Relaxed structures: Ta4ZnSnC2

In Ta4ZnSnC2, every Ta atom was replaced by V, Zr or Nb. Each began in the structure of Ta4ZnSnC2, and the atoms and the lattice relaxed within its symmetry.

V4ZnSnC2 (P-6m2), relaxed in PBEsol (VASP):
{"group": "P-6m2", "cell": {"a": 2.978, "c": 12.901}, "sites": [["C", "2i", "2/3", "1/3", 0.2436], ["Sn", "1d", "1/3", "2/3", 0.5], ["V", "2g", 0, 0, 0.3264], ["V", "2h", "1/3", "2/3", 0.164], ["Zn", "1a", 0, 0, 0]]}

Zr4ZnSnC2 (P-6m2), relaxed in PBEsol (VASP):
{"group": "P-6m2", "cell": {"a": 3.317, "c": 14.387}, "sites": [["C", "2i", "2/3", "1/3", 0.2445], ["Sn", "1d", "1/3", "2/3", 0.5], ["Zn", "1a", 0, 0, 0], ["Zr", "2g", 0, 0, 0.3314], ["Zr", "2h", "1/3", "2/3", 0.1577]]}

Zr4ZnSnC2 (P-6m2), held on the lattice of Ta4ZnSnC2, relaxed in r2SCAN (VASP):
{"group": "P-6m2", "cell": {"a": 3.166, "c": 13.783}, "sites": [["C", "2i", "2/3", "1/3", 0.2414], ["Sn", "1d", "1/3", "2/3", 0.5], ["Zn", "1a", 0, 0, 0], ["Zr", "2g", 0, 0, 0.3328], ["Zr", "2h", "1/3", "2/3", 0.1501]]}

Zr4ZnSnC2 (P-6m2), held on the lattice of Ta4ZnSnC2, relaxed in PBEsol (VASP):
{"group": "P-6m2", "cell": {"a": 3.15, "c": 13.698}, "sites": [["C", "2i", "2/3", "1/3", 0.2411], ["Sn", "1d", "1/3", "2/3", 0.5], ["Zn", "1a", 0, 0, 0], ["Zr", "2g", 0, 0, 0.3326], ["Zr", "2h", "1/3", "2/3", 0.1497]]}
